Relaxed structures: Cd3HgSe4

One point defect at a time was put into Cd3HgSe4: Hg-on-Cd antisite (site 1 of 2); Hg interstitial. The perfect cell has 32 atoms. Its lattice was held, and the atoms relaxed.

Cd3HgSe4 (Pmc21), relaxed in HSE06:
{"group": "Pmc2_1", "cell": {"a": 8.705, "b": 7.537, "c": 7.105}, "sites": [["Cd", "2b", 0.5, 0.334, 0.4995], ["Cd", "4c", 0.2504, 0.167, 0], ["Hg", "2a", 0, 0.3325, 0.5001], ["Se", "2a", 0, 0.3323, 0.1229], ["Se", "2b", 0.5, 0.3335, 0.1244], ["Se", "4c", 0.2513, 0.1659, 0.6248]]}

Cd3HgSe4 (Pmc21), relaxed in PBEsol:
{"group": "Pmc2_1", "cell": {"a": 8.621, "b": 7.462, "c": 7.042}, "sites": [["Cd", "2b", 0.5, 0.3338, 0.4995], ["Cd", "4c", 0.2509, 0.1669, 0], ["Hg", "2a", 0, 0.3325, 0.4997], ["Se", "2a", 0, 0.3315, 0.1221], ["Se", "2b", 0.5, 0.3339, 0.1248], ["Se", "4c", 0.2518, 0.1657, 0.6252]]}

Cd3HgSe4 (Pmc21), relaxed in r2SCAN:
{"group": "Pmc2_1", "cell": {"a": 8.695, "b": 7.528, "c": 7.101}, "sites": [["Cd", "2b", 0.5, 0.3341, 0.4994], ["Cd", "4c", 0.2508, 0.167, 0], ["Hg", "2a", 0, 0.3322, 0.4998], ["Se", "2a", 0, 0.3315, 0.122], ["Se", "2b", 0.5, 0.3338, 0.1247], ["Se", "4c", 0.252, 0.1655, 0.6253]]}

Cd3HgSe4 (Pmc21), relaxed in r2SCAN+D4:
{"group": "Pmc2_1", "cell": {"a": 8.659, "b": 7.497, "c": 7.074}, "sites": [["Cd", "2b", 0.5, 0.334, 0.4993], ["Cd", "4c", 0.2508, 0.167, 0], ["Hg", "2a", 0, 0.3321, 0.4996], ["Se", "2a", 0, 0.3316, 0.122], ["Se", "2b", 0.5, 0.3339, 0.1248], ["Se", "4c", 0.252, 0.1655, 0.6254]]}

A neutral Hg-on-Cd antisite (site 1 of 2) in Cd3HgSe4 (Pmc21), 32-atom cell, relaxed in HSE06:
32
Lattice="0 7.5368 7.105 0 -7.5368 7.105 8.7047 0 -7.105" pbc="T T T"
Cd 6.525 -1.262 -3.551
Se 6.518 -1.25 -0.885
Se 4.35 2.514 -0.882
Cd 4.354 -2.514 0.005
Cd 2.177 1.256 0.001
Cd 6.523 1.259 -0.002
Se 6.518 -6.285 2.68
Se 0.002 -2.503 2.679
Se 4.353 -2.514 2.669
Se 2.186 1.251 2.665
Se 6.518 1.25 2.664
Se 4.353 5.024 2.669
Cd 6.526 -1.257 3.548
Cd 4.35 -5.018 3.558
Cd 2.181 -1.257 3.552
Hg 0.003 2.509 3.555
Cd 4.354 2.516 3.55
Se 0.004 -5.027 6.226
Se 2.189 -1.25 6.217
Se 6.519 -1.262 6.214
Se 0 2.502 6.234
Se 4.341 2.521 6.215
Se 2.187 6.286 6.219
Hg 0.001 -2.505 7.105
Cd 4.351 -2.517 7.11
Cd 2.18 1.256 7.107
Hg 6.521 1.258 7.107
Hg 0.003 5.028 7.106
Se 0.002 -2.504 9.784
Se 2.188 1.249 9.772
Cd 2.181 -1.259 10.659
Hg -0.001 2.507 10.651

A neutral Hg-on-Cd antisite (site 1 of 2) in Cd3HgSe4 (Pmc21), 32-atom cell, relaxed in PBEsol:
32
Lattice="0 7.4619 7.0417 0 -7.4619 7.0417 8.6211 0 -7.0417" pbc="T T T"
Cd 6.459 -1.248 -3.516
Se 6.452 -1.237 -0.878
Se 4.308 2.49 -0.875
Se 8.62 2.469 -0.856
Cd 4.31 -2.486 0.006
Cd 2.159 1.244 0.001
Cd 6.455 1.244 0.001
Se 4.31 -2.491 2.643
Se 2.169 1.237 2.638
Se 6.452 1.236 2.64
Se 4.312 4.973 2.643
Se 6.452 -6.225 2.656
Se 0.001 -2.47 2.66
Cd 4.309 -4.969 3.529
Cd 2.165 -1.243 3.52
Cd 6.46 -1.246 3.514
Hg 0.002 2.482 3.527
Cd 4.31 2.491 3.517
Se 0.007 -4.98 6.173
Se 6.453 -1.254 6.153
Se 2.175 -1.235 6.159
Se 4.294 2.502 6.155
Se 2.169 6.226 6.16
Hg 0.005 -2.479 7.043
Cd 4.309 -2.492 7.048
Cd 2.162 1.243 7.045
Hg 6.453 1.244 7.04
Hg 0.003 4.977 7.044
Se 0.003 -2.475 9.702
Se 2.173 1.235 9.682
Cd 2.164 -1.246 10.564
Hg 0.002 2.483 10.555

A neutral Hg-on-Cd antisite (site 1 of 2) in Cd3HgSe4 (Pmc21), 32-atom cell, relaxed in r2SCAN:
32
Lattice="0 7.5277 7.1006 0 -7.5277 7.1006 8.6947 0 -7.1006" pbc="T T T"
Cd 6.515 -1.262 -3.548
Se 6.505 -1.247 -0.887
Se 4.344 2.512 -0.883
Cd 4.348 -2.511 0.006
Cd 2.177 1.254 0
Cd 6.511 1.257 -0.002
Se 6.505 -6.28 2.683
Se 0.002 -2.493 2.683
Se 4.347 -2.512 2.664
Se 2.189 1.247 2.659
Se 6.504 1.246 2.659
Se 4.348 5.016 2.664
Cd 2.182 -1.255 3.549
Cd 6.516 -1.256 3.543
Cd 4.348 2.514 3.547
Cd 4.343 -5.01 3.558
Hg 0.004 2.504 3.557
Se 0.007 -5.024 6.225
Se 6.506 -1.264 6.204
Se 2.194 -1.245 6.209
Se 0 2.492 6.238
Se 4.33 2.523 6.206
Se 2.19 6.282 6.211
Hg 0.003 -2.499 7.103
Cd 4.345 -2.515 7.107
Cd 2.18 1.253 7.103
Hg 6.51 1.256 7.104
Hg 0.004 5.023 7.103
Se 0.003 -2.496 9.784
Se 2.193 1.245 9.762
Hg 0 2.502 10.644
Cd 2.182 -1.257 10.652

A neutral Hg-on-Cd antisite (site 1 of 2) in Cd3HgSe4 (Pmc21), 32-atom cell, relaxed in r2SCAN+D4:
32
Lattice="0 7.4974 7.0744 0 -7.4974 7.0744 8.6595 0 -7.0744" pbc="T T T"
Cd 6.489 -1.257 -3.535
Se 6.479 -1.242 -0.885
Se 4.326 2.502 -0.88
Cd 4.331 -2.501 0.007
Cd 2.167 1.25 0
Cd 6.484 1.252 -0.002
Se 2.181 1.241 2.649
Se 6.478 1.24 2.648
Se 6.479 -6.255 2.673
Se 0.002 -2.483 2.673
Se 4.33 -2.502 2.654
Se 4.331 4.996 2.654
Cd 4.326 -4.989 3.545
Cd 6.49 -1.251 3.531
Cd 2.173 -1.25 3.536
Hg 0.004 2.493 3.545
Cd 4.331 2.504 3.534
Se 0.007 -5.003 6.202
Se 6.48 -1.259 6.181
Se 2.185 -1.24 6.186
Se 0 2.482 6.215
Se 4.312 2.513 6.182
Se 2.182 6.257 6.188
Hg 0.003 -2.488 7.077
Cd 4.328 -2.505 7.081
Cd 2.171 1.248 7.077
Hg 6.483 1.251 7.079
Hg 0.004 5.004 7.077
Se 0.003 -2.486 9.747
Se 2.184 1.239 9.725
Cd 2.173 -1.252 10.613
Hg 0 2.491 10.606

A neutral Hg interstitial in Cd3HgSe4 (Pmc21), 32-atom cell, relaxed in HSE06:
33
Lattice="0 7.5368 7.105 0 -7.5368 7.105 8.7047 0 -7.105" pbc="T T T"
Cd 6.488 -1.303 -3.585
Se 6.49 -1.266 -0.942
Se 4.354 2.543 -0.853
Cd 4.348 -2.487 -0.006
Cd 2.193 1.259 0
Cd 6.466 1.283 0.02
Se 6.525 -6.337 2.648
Se 0 -2.492 2.649
Se 4.417 -2.483 2.645
Se 2.18 1.2 2.648
Se 4.288 5.053 2.645
Se 6.373 1.354 2.769
Cd 2.217 -1.303 3.52
Cd 4.501 -4.942 3.607
Cd 6.565 -1.229 3.556
Hg 0 2.377 3.615
Cd 4.204 2.595 3.607
Se 0 -5.097 6.185
Se 2.215 -1.266 6.163
Se 6.52 -1.233 6.214
Se 2.185 6.304 6.214
Se 0 2.527 6.254
Se 4.351 2.543 6.252
Hg 0 -2.634 7.001
Cd 4.356 -2.487 7.099
Cd 2.238 1.283 7.125
Cd 6.511 1.259 7.105
Hg 0 5.047 7.066
Hg 0 -0.045 8.461
Se 0 -2.67 9.833
Se 2.332 1.354 9.874
Hg 0 2.533 10.587
Cd 2.14 -1.229 10.662

A neutral Hg interstitial in Cd3HgSe4 (Pmc21), 32-atom cell, relaxed in PBEsol:
33
Lattice="0 7.4619 7.0417 0 -7.4619 7.0417 8.6211 0 -7.0417" pbc="T T T"
Cd 6.421 -1.301 -3.55
Se 6.437 -1.249 -0.93
Se 4.321 2.521 -0.844
Cd 4.306 -2.455 -0.013
Cd 2.171 1.248 -0.02
Cd 6.406 1.257 0.039
Se 6.456 -6.291 2.605
Se 0 -2.459 2.624
Se 4.385 -2.45 2.614
Se 2.165 1.171 2.605
Se 4.236 5.011 2.614
Se 6.285 1.359 2.748
Cd 2.2 -1.301 3.492
Cd 6.518 -1.199 3.501
Cd 4.492 -4.875 3.584
Hg 0 2.302 3.598
Cd 4.129 2.587 3.584
Se 0 -5.042 6.119
Se 2.185 -1.249 6.111
Se 6.455 -1.22 6.137
Se 2.166 6.242 6.137
Se 0 2.485 6.216
Se 4.3 2.521 6.198
Hg 0 -2.601 6.988
Cd 4.315 -2.455 7.029
Cd 6.451 1.248 7.021
Hg 0 5.002 7.001
Cd 2.215 1.257 7.081
Hg 0 -0.035 8.435
Se 0 -2.671 9.763
Se 2.336 1.359 9.79
Cd 2.103 -1.199 10.543
Hg 0 2.495 10.476

A neutral Hg interstitial in Cd3HgSe4 (Pmc21), 32-atom cell, relaxed in r2SCAN:
33
Lattice="0 7.5277 7.1006 0 -7.5277 7.1006 8.6947 0 -7.1006" pbc="T T T"
Cd 6.473 -1.311 -3.587
Se 6.48 -1.26 -0.948
Se 4.363 2.543 -0.849
Cd 4.342 -2.48 -0.01
Cd 2.196 1.265 -0.012
Cd 6.467 1.272 0.04
Se 6.51 -6.343 2.633
Se 0 -2.479 2.647
Se 4.424 -2.476 2.637
Se 2.185 1.185 2.633
Se 4.271 5.052 2.637
Se 6.34 1.366 2.778
Cd 2.222 -1.311 3.514
Cd 6.573 -1.217 3.54
Cd 4.524 -4.921 3.615
Hg 0 2.328 3.628
Cd 4.171 2.606 3.615
Se 0 -5.097 6.176
Se 2.215 -1.26 6.152
Se 6.505 -1.223 6.196
Se 2.189 6.304 6.196
Se 0 2.523 6.265
Se 4.332 2.543 6.252
Hg 0 -2.634 7.018
Cd 4.353 -2.48 7.09
Cd 2.227 1.272 7.141
Cd 6.499 1.265 7.088
Hg 0 5.057 7.056
Hg 0 -0.053 8.476
Se 0 -2.695 9.847
Se 2.355 1.366 9.878
Cd 2.122 -1.217 10.64
Hg 0 2.523 10.562

A neutral Hg interstitial in Cd3HgSe4 (Pmc21), 32-atom cell, relaxed in r2SCAN+D4:
33
Lattice="0 7.4974 7.0744 0 -7.4974 7.0744 8.6595 0 -7.0744" pbc="T T T"
Cd 6.445 -1.312 -3.571
Se 6.46 -1.251 -0.943
Se 4.344 2.537 -0.846
Cd 4.326 -2.465 -0.012
Cd 2.185 1.262 -0.019
Cd 6.438 1.269 0.048
Se 6.483 -6.325 2.617
Se 0 -2.468 2.635
Se 4.412 -2.461 2.625
Se 2.177 1.173 2.617
Se 4.248 5.036 2.625
Se 6.304 1.368 2.771
Cd 2.215 -1.312 3.503
Cd 6.557 -1.209 3.519
Cd 4.52 -4.893 3.604
Hg 0 2.293 3.627
Cd 4.139 2.604 3.604
Se 0 -5.077 6.143
Se 2.199 -1.252 6.132
Se 6.478 -1.218 6.166
Se 0 2.511 6.25
Se 4.315 2.537 6.229
Se 2.181 6.28 6.166
Hg 0 -2.63 7.002
Hg 0 5.043 7.029
Cd 4.333 -2.465 7.062
Cd 2.222 1.269 7.122
Cd 6.474 1.262 7.056
Hg 0 -0.055 8.459
Se 0 -2.706 9.815
Se 2.356 1.368 9.846
Hg 0 2.509 10.512
Cd 2.103 -1.209 10.594
